Relaxed structures: In2AlAs3

In In2AlAs3, every In atom was replaced by Ga or Sb. Each began in the structure of In2AlAs3, and the atoms and the lattice relaxed within its symmetry.

In2AlAs3 (I-4m2), relaxed in LAK (VASP):
{"group": "I-4m2", "cell": {"a": 4.266, "c": 18.243}, "sites": [["Al", "2b", 0, 0, 0.5], ["As", "2d", 0, 0.5, 0.75], ["As", "4f", 0, 0.5, 0.0739], ["In", "4e", 0, 0, 0.1624]]}

In2AlAs3 (I-4m2), relaxed in PBE+D3(BJ) (CP2K):
{"group": "I-4m2", "cell": {"a": 4.222, "c": 17.971}, "sites": [["Al", "2b", 0, 0, 0.5], ["As", "2d", 0, 0.5, 0.75], ["As", "4f", 0, 0.5, 0.0737], ["In", "4e", 0, 0, 0.1623]]}

Sb2AlAs3 (I-4m2), unstable to distortion according to a learned potential, relaxed in LAK (VASP):
{"group": "I-4m2", "cell": {"a": 4.146, "c": 21.037}, "sites": [["Al", "2b", 0, 0, 0.5], ["As", "2d", 0, 0.5, 0.75], ["As", "4f", 0, 0.5, 0.0658], ["Sb", "4e", 0, 0, 0.1551]]}

Sb2AlAs3 (I-4m2), unstable to distortion according to a learned potential, relaxed in PBE+D3(BJ) (CP2K):
{"group": "I-4m2", "cell": {"a": 4.003, "c": 21.135}, "sites": [["Al", "2b", 0, 0, 0.5], ["As", "2d", 0, 0.5, 0.75], ["As", "4f", 0, 0.5, 0.0668], ["Sb", "4e", 0, 0, 0.1561]]}

Ga2AlAs3 (I-4m2), held on the lattice of In2AlAs3, relaxed in PBE (VASP):
{"group": "I-4m2", "cell": {"a": 4.263, "c": 18.106}, "sites": [["Al", "2b", 0, 0, 0.5], ["As", "2d", 0, 0.5, 0.75], ["As", "4f", 0, 0.5, 0.0822], ["Ga", "4e", 0, 0, 0.1663]]}
